Relaxed structures: SrAs2Se3S

The Se and S atoms of SrAs2Se3S were arranged in different patterns on the sites that they share. All patterns used one cell of 14 atoms with 8 of these sites, and the atoms and the lattice relaxed.

SrAs2Se3S (P1), P1 order with 54% unlike pairs, relaxed in r2SCAN (VASP):
14
Lattice="3.976 5.7641 -0.0633 1.9743 -4.219 -5.9082 -5.5835 1.7464 -6.1251" pbc="T T T"
Se -2.432 -0.325 -9.661
Se 0.485 1.941 -9.163
Se -1.693 4.459 -6.583
Se 0.098 -1.405 -6.443
Sr 0.139 1.779 -5.982
Sr 1.929 -4.086 -5.842
S -2.774 1.185 -5.506
S 2.993 1.084 -5.429
As -2.001 3.928 -4.353
As 3.766 3.828 -4.276
Se 1.361 3.793 -3.676
As 0.983 6.195 -3.522
As 2.774 0.331 -3.382
Se 0.301 0.296 -3.115

SrAs2Se3S (P1), P1 order with 54% unlike pairs, relaxed in PBEsol (VASP):
14
Lattice="3.8118 5.5895 -0.1378 2.0868 -4.1487 -5.9072 -5.3285 1.7575 -5.9612" pbc="T T T"
Se -2.231 -0.369 -9.516
Se 0.649 1.96 -9.133
Se -1.657 4.335 -6.536
Se 0.145 -1.412 -6.44
Sr 0.268 1.735 -6.035
Sr 2.07 -4.013 -5.939
S 3.058 1.117 -5.378
S -2.555 1.275 -5.337
As 3.713 3.621 -4.317
As -1.901 3.78 -4.275
Se 1.296 3.622 -3.651
As 1.042 6.03 -3.419
As 2.843 0.282 -3.323
Se 0.364 0.361 -3.13

SrAs2Se3S (P1), P1 order with 54% unlike pairs, relaxed in HSE06 (VASP):
14
Lattice="3.9484 5.7557 -0.0618 1.9746 -4.2253 -6.0147 -5.5463 1.7423 -6.218" pbc="T T T"
Se -2.409 -0.323 -9.877
Se 0.498 1.916 -9.342
Se -1.674 4.435 -6.638
Se 0.112 -1.427 -6.505
Sr 0.142 1.745 -6.111
Sr 1.929 -4.116 -5.978
S 2.978 1.124 -5.464
S -2.757 1.23 -5.534
As -1.989 3.918 -4.406
As 3.746 3.812 -4.335
Se 1.351 3.797 -3.791
As 0.974 6.175 -3.574
As 2.76 0.313 -3.442
Se 0.31 0.279 -3.194

SrAs2Se3S (P1), P1 order with 59% unlike pairs, relaxed in r2SCAN (VASP):
14
Lattice="4.1217 5.7678 -0.0235 2.0345 -4.2495 -5.9205 -5.6511 1.6147 -6.0043" pbc="T T T"
S -2.39 -0.423 -9.722
Se 0.671 1.802 -9.028
Se 0.114 -1.411 -6.391
Se -1.668 4.405 -6.444
Sr 2.024 -4.029 -5.851
Sr 0.242 1.787 -5.905
Se -2.739 1.209 -5.408
Se 3.165 1.161 -5.378
As -2.118 3.719 -4.271
As 3.786 3.671 -4.241
S 1.479 3.779 -3.771
As 1.074 5.963 -3.291
As 2.856 0.147 -3.238
Se 0.418 0.235 -3.054

SrAs2Se3S (P1), P1 order with 59% unlike pairs, relaxed in PBEsol (VASP):
14
Lattice="4.004 5.6344 -0.0869 2.0811 -4.1607 -5.8309 -5.468 1.6285 -5.84" pbc="T T T"
S -2.234 -0.441 -9.451
As -2.591 1.772 -9.023
Se 0.72 1.845 -8.909
Se -1.628 4.341 -6.371
Se 0.144 -1.371 -6.323
Sr 2.074 -3.902 -5.796
Sr 0.302 1.809 -5.844
Se 3.167 1.106 -5.356
Se -2.61 1.183 -5.317
As 3.761 3.588 -4.199
As -2.016 3.665 -4.16
S 1.462 3.643 -3.659
As 1.104 5.855 -3.231
Se 0.412 0.294 -3.03

SrAs2Se3S (P1), P1 order with 41% unlike pairs, relaxed in r2SCAN (VASP):
14
Lattice="4.0652 5.7545 -0.0462 1.9963 -4.2097 -5.9098 -5.6392 1.6817 -6.0853" pbc="T T T"
Se -2.404 -0.373 -9.575
Se 0.548 1.899 -9.125
Se -1.704 4.432 -6.533
S 0.178 -1.39 -6.311
Sr 0.061 1.683 -5.968
Sr 2.025 -3.991 -5.857
S -2.813 1.147 -5.457
Se 3.066 1.121 -5.509
As 3.837 3.738 -4.327
As -1.988 3.888 -4.308
Se 1.413 3.743 -3.741
As 1.031 6.12 -3.46
As 2.77 0.314 -3.309
Se 0.324 0.266 -3.096

SrAs2Se3S (P1), P1 order with 41% unlike pairs, relaxed in PBEsol (VASP):
14
Lattice="3.9325 5.6043 -0.2201 2.1448 -4.072 -5.8667 -5.3259 1.7322 -5.8685" pbc="T T T"
Se -2.086 -0.287 -9.33
Se 0.818 2.055 -9.077
Se -1.675 4.317 -6.477
S 0.327 -1.348 -6.292
Sr 0.192 1.658 -6.044
Sr 2.167 -3.871 -5.889
Se 3.145 1.13 -5.594
S -2.561 1.286 -5.174
As 3.892 3.661 -4.439
As -1.833 3.78 -4.209
Se 1.461 3.63 -3.809
As 1.148 5.995 -3.358
As 2.901 0.381 -3.348
Se 0.439 0.386 -3.118

SrAs2Se3S (P1), P1 order with 41% unlike pairs, relaxed in HSE06 (VASP):
14
Lattice="4.043 5.7531 -0.0247 1.9853 -4.2317 -6.027 -5.6084 1.6577 -6.1828" pbc="T T T"
Se -2.395 -0.406 -9.802
Se 0.545 1.844 -9.305
Se -1.69 4.4 -6.584
S 0.197 -1.424 -6.367
Sr 0.057 1.633 -6.1
Sr 2.015 -4.033 -6.012
S -2.799 1.191 -5.476
Se 3.045 1.153 -5.538
As 3.821 3.724 -4.358
As -1.981 3.864 -4.357
Se 1.404 3.737 -3.859
As 1.016 6.085 -3.493
As 2.753 0.286 -3.371
Se 0.323 0.242 -3.177

SrAs2Se3S (P1), P1 order with 36% unlike pairs, relaxed in r2SCAN (VASP):
14
Lattice="4.1556 5.7401 -0.0432 2.0043 -4.1763 -5.8872 -5.7205 1.6405 -6.0638" pbc="T T T"
Se -2.444 -0.407 -9.618
Se 0.565 1.873 -9.077
S -1.637 4.422 -6.391
S 0.148 -1.356 -6.282
Sr 0.144 1.758 -5.94
Sr 1.928 -4.02 -5.83
Se -2.845 1.138 -5.558
Se 3.095 1.099 -5.492
As -2.015 3.802 -4.362
As 3.925 3.764 -4.295
Se 1.492 3.731 -3.665
As 1.018 6.083 -3.398
As 2.803 0.304 -3.289
Se 0.345 0.271 -3.08

SrAs2Se3S (P1), P1 order with 36% unlike pairs, relaxed in PBEsol (VASP):
14
Lattice="4.0844 5.6104 -0.1129 2.0923 -4.099 -5.8737 -5.4795 1.575 -5.8574" pbc="T T T"
Se -2.199 -0.503 -9.434
Se 0.754 1.867 -9.004
S -1.515 4.286 -6.296
S 0.229 -1.356 -6.248
Sr 2.002 -3.936 -5.893
Sr 0.258 1.706 -5.941
Se -2.658 1.134 -5.381
Se 3.17 1.103 -5.446
As 3.967 3.62 -4.302
As -1.861 3.652 -4.238
Se 1.537 3.564 -3.625
As 1.13 5.924 -3.276
As 2.874 0.281 -3.228
Se 0.406 0.324 -3.082

SrAs2Se3S (P1), P1 order with 36% unlike pairs, relaxed in HSE06 (VASP):
14
Lattice="4.1421 5.7462 0.0022 1.9828 -4.2174 -6.0143 -5.7038 1.5948 -6.166" pbc="T T T"
Se -2.454 -0.474 -9.861
Se 0.545 1.792 -9.253
S -1.616 4.378 -6.422
S 0.156 -1.401 -6.347
Sr 0.137 1.697 -6.072
Sr 1.909 -4.082 -5.998
Se -2.84 1.169 -5.579
Se 3.074 1.136 -5.502
As -2.012 3.769 -4.391
As 3.903 3.736 -4.314
Se 1.478 3.711 -3.77
As 1.002 6.036 -3.414
As 2.774 0.257 -3.34
Se 0.334 0.23 -3.164
